Relaxed structures: TaMoSe4

In TaMoSe4, one Se atom in 16 (next to 3 Ta) was replaced by P, Cl or As. All runs used one cell of 24 atoms, in which the atoms and the lattice relaxed.

P substituting for Se (next to 3 Ta) in TaMoSe4 (P-6m2), 1 in 16, relaxed in PBE+D3(BJ) (VASP):
{"group": "P3m1", "cell": {"a": 6.7, "c": 12.594}, "sites": [["Mo", "1a", 0, 0, 0.5001], ["Mo", "3d", 0.5001, 0.0001, 0.499], ["P", "1a", 0, 0, 0.1249], ["Se", "1a", 0, 0, 0.8622], ["Se", "1b", "1/3", "2/3", 0.3685], ["Se", "1b", "1/3", "2/3", 0.63], ["Se", "3d", 0.0002, 0.5001, 0.8663], ["Se", "3d", 0.001, 0.5005, 0.1373], ["Se", "3d", 0.3315, 0.1657, 0.3682], ["Se", "3d", 0.3343, 0.1671, 0.6302], ["Ta", "1b", "1/3", "2/3", 0.0014], ["Ta", "3d", 0.3266, 0.1633, 0.0032]]}

Cl substituting for Se (next to 3 Ta) in TaMoSe4 (P-6m2), 1 in 16, relaxed in PBE+D3(BJ) (VASP):
{"group": "P3m1", "cell": {"a": 6.68, "c": 12.704}, "sites": [["Cl", "1a", 0, 0, 0.1223], ["Mo", "1a", 0, 0, 0.501], ["Mo", "3d", 0.5001, 0.0002, 0.5008], ["Se", "1a", 0, 0, 0.8717], ["Se", "1b", "1/3", "2/3", 0.3708], ["Se", "1b", "1/3", "2/3", 0.6307], ["Se", "3d", 0.0009, 0.5004, 0.8633], ["Se", "3d", 0.002, 0.501, 0.1364], ["Se", "3d", 0.3331, 0.1665, 0.3707], ["Se", "3d", 0.3332, 0.1666, 0.631], ["Ta", "1b", "1/3", "2/3", 0.9996], ["Ta", "3d", 0.3501, 0.175, 0.999]]}

As substituting for Se (next to 3 Ta) in TaMoSe4 (P-6m2), 1 in 16, relaxed in PBE+D3(BJ) (VASP):
{"group": "P3m1", "cell": {"a": 6.697, "c": 12.63}, "sites": [["As", "1a", 0, 0, 0.141], ["Mo", "1a", 0, 0, 0.4998], ["Mo", "3d", 0.5, 0, 0.499], ["Se", "1a", 0, 0, 0.862], ["Se", "1b", "1/3", "2/3", 0.3686], ["Se", "1b", "1/3", "2/3", 0.6296], ["Se", "3d", 0.3319, 0.1659, 0.3686], ["Se", "3d", 0.334, 0.167, 0.6298], ["Se", "3d", 0.5002, 0.0004, 0.1354], ["Se", "3d", 0.5006, 0.0011, 0.8657], ["Ta", "1b", "1/3", "2/3", 0.0012], ["Ta", "3d", 0.3254, 0.1627, 0.0009]]}
